Relaxed structures: Sn2Ge3

One point defect at a time was put into Sn2Ge3: Sn-on-Ge antisite (next to 3 Ge and 1 Sn); Ge vacancy (next to 2 Ge and 2 Sn); Ge-on-Sn antisite. The perfect cell has 30 atoms. Its lattice was held, and the atoms relaxed.

Sn2Ge3 (I41), relaxed in r2SCAN:
{"group": "I4_1", "cell": {"a": 9.527, "c": 6.039}, "sites": [["Ge", "4a", 0, 0, 0.8707], ["Ge", "8b", 0.1123, 0.1976, 0.6646], ["Sn", "8b", 0.0834, 0.6964, 0.4]]}

Sn2Ge3 (I41), relaxed in PBEsol:
{"group": "I4_1", "cell": {"a": 9.505, "c": 6.029}, "sites": [["Ge", "4a", 0, 0, 0.87], ["Ge", "8b", 0.1123, 0.1978, 0.6648], ["Sn", "8b", 0.0832, 0.6961, 0.4002]]}

A neutral Sn-on-Ge antisite (next to 3 Ge and 1 Sn) in Sn2Ge3 (I41), 30-atom cell, relaxed in r2SCAN:
30
Lattice="0 9.5272 0 9.5272 0 0 -4.7636 4.7636 -9.059" pbc="T T T"
Ge 4.707 4.652 -8.269
Sn -0.78 12.445 -8.162
Sn 0.792 6.635 -8.145
Ge 2.863 10.567 -8.066
Ge -2.844 8.566 -7.988
Ge 4.748 9.55 -6.796
Sn -2.877 3.956 -6.633
Sn 2.87 5.535 -6.624
Ge 1.067 11.413 -6.558
Ge -1.049 7.676 -6.535
Ge 0.027 9.537 -5.293
Sn 3.984 7.633 -5.151
Ge -1.89 5.855 -5.062
Sn 5.563 11.404 -5.128
Ge 1.866 3.684 -5.031
Ge -0.018 4.785 -3.827
Ge 3.712 2.896 -3.551
Sn 1.902 8.712 -3.639
Sn -1.882 10.299 -3.637
Ge 5.835 6.644 -3.532
Ge 4.739 4.779 -2.284
Sn -0.896 2.939 -2.19
Sn 0.791 6.633 -2.122
Ge 2.984 10.558 -2.093
Ge 6.671 8.44 -2.021
Ge 4.814 9.526 -0.787
Sn 6.592 3.969 -0.603
Sn 2.889 5.601 -0.601
Sn 1.062 1.884 -0.512
Ge 8.448 7.588 -0.514

A neutral Sn-on-Ge antisite (next to 3 Ge and 1 Sn) in Sn2Ge3 (I41), 30-atom cell, relaxed in PBEsol:
30
Lattice="0 9.5049 0 9.5049 0 0 -4.7524 4.7524 -9.0435" pbc="T T T"
Ge 4.697 4.64 -8.259
Sn 0.787 6.617 -8.129
Ge 2.853 10.541 -8.051
Sn -0.776 12.42 -8.148
Ge -2.835 8.548 -7.973
Ge 4.735 9.529 -6.788
Sn -2.871 3.949 -6.62
Sn 2.864 5.52 -6.611
Ge -1.047 7.656 -6.522
Ge 1.065 11.389 -6.547
Ge 0.029 9.515 -5.288
Ge -1.889 5.843 -5.052
Sn 3.978 7.616 -5.142
Sn 5.55 11.375 -5.118
Ge 1.863 3.674 -5.021
Ge -0.018 4.774 -3.826
Sn 1.896 8.692 -3.632
Sn -1.874 10.271 -3.631
Ge 3.703 2.889 -3.543
Ge 5.822 6.63 -3.523
Ge 4.727 4.769 -2.284
Sn -0.895 2.934 -2.186
Sn 0.788 6.615 -2.12
Ge 2.975 10.534 -2.088
Ge 6.658 8.42 -2.016
Ge 4.804 9.506 -0.789
Sn 6.572 3.959 -0.601
Sn 2.884 5.589 -0.6
Sn 1.06 1.883 -0.509
Ge 8.429 7.566 -0.513

A neutral Ge vacancy (next to 2 Ge and 2 Sn) in Sn2Ge3 (I41), 30-atom cell, relaxed in r2SCAN:
29
Lattice="0 9.5272 0 9.5272 0 0 -4.7636 4.7636 -9.059" pbc="T T T"
Ge 4.764 4.764 -8.336
Sn 0.829 6.652 -8.168
Sn -0.829 12.403 -8.168
Ge -3.077 8.321 -7.844
Ge 3.077 10.733 -7.844
Sn -2.968 3.833 -6.608
Sn 2.968 5.694 -6.608
Ge -1.072 7.577 -6.555
Ge 1.072 11.478 -6.555
Sn 4.35 7.98 -5.435
Sn 5.178 11.074 -5.435
Ge 0 9.527 -5.312
Ge 1.892 3.779 -5.002
Ge -1.892 5.749 -5.002
Sn 2.01 8.699 -3.758
Sn 7.517 10.355 -3.758
Ge 0 4.764 -3.735
Ge 3.727 2.869 -3.546
Ge 5.801 6.658 -3.546
Ge 4.764 4.764 -2.218
Sn -0.856 2.86 -2.112
Sn 0.856 6.667 -2.112
Ge 6.648 8.472 -2.066
Ge 2.88 10.583 -2.066
Ge 4.764 9.527 -0.791
Ge 1.063 1.845 -0.52
Sn 6.736 4.093 -0.455
Sn 2.791 5.434 -0.455
Ge 8.464 7.682 -0.52

A neutral Ge vacancy (next to 2 Ge and 2 Sn) in Sn2Ge3 (I41), 30-atom cell, relaxed in PBEsol:
29
Lattice="0 9.5049 0 9.5049 0 0 -4.7524 4.7524 -9.0435" pbc="T T T"
Ge 4.752 4.752 -8.326
Sn 0.814 6.64 -8.154
Sn -0.814 12.369 -8.154
Ge -3.128 8.348 -7.8
Ge 3.128 10.662 -7.8
Sn -2.956 3.825 -6.593
Sn 2.956 5.68 -6.593
Ge -1.095 7.574 -6.551
Ge 1.095 11.436 -6.551
Sn 4.33 7.985 -5.451
Sn 5.174 11.025 -5.451
Ge 0 9.505 -5.311
Ge 1.894 3.761 -4.993
Ge -1.894 5.744 -4.993
Sn 2.006 8.676 -3.756
Sn 7.499 10.334 -3.756
Ge 0 4.752 -3.729
Ge 3.739 2.856 -3.549
Ge 5.765 6.649 -3.549
Ge 4.752 4.752 -2.217
Sn -0.858 2.851 -2.103
Sn 0.858 6.654 -2.103
Ge 6.637 8.446 -2.064
Ge 2.867 10.564 -2.064
Ge 4.752 9.505 -0.799
Ge 1.064 1.863 -0.506
Ge 8.441 7.642 -0.506
Sn 6.718 4.096 -0.447
Sn 2.787 5.409 -0.447

A neutral Ge-on-Sn antisite in Sn2Ge3 (I41), 30-atom cell, relaxed in r2SCAN:
30
Lattice="0 9.5272 0 9.5272 0 0 -4.7636 4.7636 -9.059" pbc="T T T"
Ge 4.746 4.776 -8.315
Sn -0.792 12.416 -8.161
Sn 0.817 6.659 -8.146
Ge -2.901 8.43 -8.044
Ge 2.895 10.571 -8.042
Sn -2.902 3.944 -6.651
Ge 4.729 9.425 -6.735
Sn 2.937 5.662 -6.582
Ge -1.065 7.643 -6.556
Ge 1.08 11.429 -6.559
Ge 0.04 9.52 -5.307
Ge -1.92 5.836 -5.054
Ge 3.974 7.653 -5.137
Sn 5.562 11.363 -5.123
Ge 1.886 3.735 -5.049
Ge -0.023 4.777 -3.793
Sn 1.978 8.683 -3.692
Ge 5.736 6.693 -3.609
Sn -1.841 10.309 -3.612
Ge 3.693 2.885 -3.54
Ge 4.729 4.792 -2.31
Sn -0.794 2.896 -2.105
Sn 0.806 6.657 -2.127
Ge 6.628 8.446 -2.041
Ge 2.9 10.579 -2.045
Ge 4.782 9.538 -0.769
Sn 6.62 3.998 -0.627
Sn 2.863 5.548 -0.586
Ge 1.076 1.861 -0.527
Ge 8.452 7.639 -0.51

A neutral Ge-on-Sn antisite in Sn2Ge3 (I41), 30-atom cell, relaxed in PBEsol:
30
Lattice="0 9.5049 0 9.5049 0 0 -4.7524 4.7524 -9.0435" pbc="T T T"
Ge 4.732 4.764 -8.305
Sn 0.815 6.642 -8.131
Sn -0.789 12.389 -8.148
Ge -2.893 8.409 -8.029
Ge 2.889 10.545 -8.026
Ge 4.717 9.402 -6.727
Sn -2.898 3.935 -6.64
Sn 2.933 5.648 -6.569
Ge -1.061 7.623 -6.542
Ge 1.078 11.404 -6.547
Ge 0.041 9.498 -5.301
Ge 3.966 7.637 -5.128
Sn 5.548 11.332 -5.113
Ge 1.882 3.727 -5.041
Ge -1.917 5.821 -5.043
Ge -0.023 4.766 -3.79
Sn 1.973 8.665 -3.686
Ge 5.723 6.68 -3.603
Sn -1.833 10.283 -3.604
Ge 3.683 2.877 -3.534
Ge 4.717 4.783 -2.311
Sn -0.791 2.893 -2.099
Sn 0.802 6.641 -2.124
Ge 6.614 8.423 -2.036
Ge 2.891 10.554 -2.04
Ge 4.771 9.516 -0.772
Sn 6.601 3.993 -0.626
Sn 2.857 5.533 -0.585
Ge 1.074 1.857 -0.524
Ge 8.431 7.618 -0.508
